Relaxed structures: Ge2BiNbO6

In Ge2BiNbO6, a fraction x of the Nb atoms was replaced by Ta. Every composition used one cell of 20 atoms with 2 of these sites, and the atoms and the lattice relaxed.

Ge2BiNbO6 (P1), relaxed in rev-vdW-DF2 (VASP):
20
Lattice="2.7364 4.7391 0.0004 -2.7353 -1.5798 6.2473 8.2097 -4.7393 0.0017" pbc="T T T"
Bi 5.473 -3.159 0.03
Bi 2.737 1.58 0.029
O 6.554 -1.392 1.14
O 3.727 -0.24 1.139
O 9.2 -0.24 1.14
O 0.665 1.632 1.138
O 6.138 1.632 1.139
O 3.817 3.347 1.14
Ge 0 0 2.071
Ge 5.473 0 2.072
Ge 2.738 -1.58 4.159
Ge 8.211 -1.58 4.16
O 4.811 -4.679 5.116
O 1.649 -2.975 5.115
O 7.122 -2.975 5.116
O -0.983 -1.826 5.115
O 4.491 -1.826 5.116
O 2.074 0.06 5.115
Nb 5.474 -3.159 6.221
Nb 2.738 1.58 6.221

Ge2BiTaO6 (P1), relaxed in rev-vdW-DF2 (VASP) (doubtful: the cells may differ in a second way, such as a distortion that only some of them made, so their differences needn't come from the stated change):
20
Lattice="2.6855 4.7113 -0.7038 -3.345 -2.1125 7.0075 8.1861 -4.8129 -0.4085" pbc="T T T"
Bi 8.133 1.497 -0.973
Ta 5.412 3.106 -0.84
Ta 8.162 -1.656 -0.692
Bi 2.697 1.548 -0.417
O 9.249 -0.219 0.212
O 6.204 1.701 0.381
O 6.633 -1.347 0.562
O 3.813 -0.168 0.768
O 0.768 1.752 0.937
O 1.198 -1.297 1.118
Ge 5.638 0.145 1.504
Ge 0.202 0.196 2.06
Ge 7.316 -2.414 3.838
Ge 1.88 -2.363 4.395
O 6.349 -3.709 5.001
O 0.976 2.23 4.996
O 3.726 -2.532 5.144
O 1.31 -0.628 5.268
O 4.06 -5.39 5.416
O 0.913 -3.658 5.557
